Relaxed structures: PdCo2NiO4

Biaxial strain was applied to PdCo2NiO4 in the (100) plane. Positive strain is tensile. Indices refer to the conventional cell of the ordered crystal (P2/m). The atoms and the rest of the lattice relaxed, so that the only stress is the imposed one.

PdCo2NiO4 (P2/m), relaxed in PBE (VASP):
{"group": "P2/m", "cell": {"a": 4.92, "b": 2.844, "c": 6.02, "beta": 105.75}, "sites": [["Co", "1f", 0, 0.5, 0.5], ["Co", "1g", 0.5, 0, 0.5], ["Ni", "1e", 0.5, 0.5, 0], ["O", "2m", 0.115, 0, 0.3403], ["O", "2n", 0.3939, 0.5, 0.6776], ["Pd", "1a", 0, 0, 0]]}

PdCo2NiO4 (P2/m), -0.75% biaxial strain in the (100) plane, relaxed in PBE (VASP):
{"group": "P2/m", "cell": {"a": 4.941, "b": 2.822, "c": 5.974, "beta": 105.17}, "sites": [["Co", "1f", 0, 0.5, 0.5], ["Co", "1g", 0.5, 0, 0.5], ["Ni", "1e", 0.5, 0.5, 0], ["O", "2m", 0.1183, 0, 0.3405], ["O", "2n", 0.3912, 0.5, 0.6778], ["Pd", "1a", 0, 0, 0]]}

PdCo2NiO4 (P2/m), -1.5% biaxial strain in the (100) plane, relaxed in PBE (VASP):
{"group": "P2/m", "cell": {"a": 4.963, "b": 2.801, "c": 5.928, "beta": 104.57}, "sites": [["Co", "1f", 0, 0.5, 0.5], ["Co", "1g", 0.5, 0, 0.5], ["Ni", "1e", 0.5, 0.5, 0], ["O", "2m", 0.1216, 0, 0.3406], ["O", "2n", 0.3885, 0.5, 0.678], ["Pd", "1a", 0, 0, 0]]}

PdCo2NiO4 (P2/m), -2.25% biaxial strain in the (100) plane, relaxed in PBE (VASP):
{"group": "P2/m", "cell": {"a": 4.986, "b": 2.78, "c": 5.883, "beta": 103.94}, "sites": [["Co", "1f", 0, 0.5, 0.5], ["Co", "1g", 0.5, 0, 0.5], ["Ni", "1e", 0.5, 0.5, 0], ["O", "2m", 0.1251, 0, 0.3406], ["O", "2n", 0.3856, 0.5, 0.6782], ["Pd", "1a", 0, 0, 0]]}

PdCo2NiO4 (P2/m), -2.25% biaxial strain in the (100) plane, other dimensions held, relaxed in PBE (VASP):
{"group": "P2/m", "cell": {"a": 4.912, "b": 2.78, "c": 5.885, "beta": 105.42}, "sites": [["Co", "1f", 0, 0.5, 0.5], ["Co", "1g", 0.5, 0, 0.5], ["Ni", "1e", 0.5, 0.5, 0], ["O", "2m", 0.1191, 0, 0.3404], ["O", "2n", 0.3907, 0.5, 0.6783], ["Pd", "1a", 0, 0, 0]]}
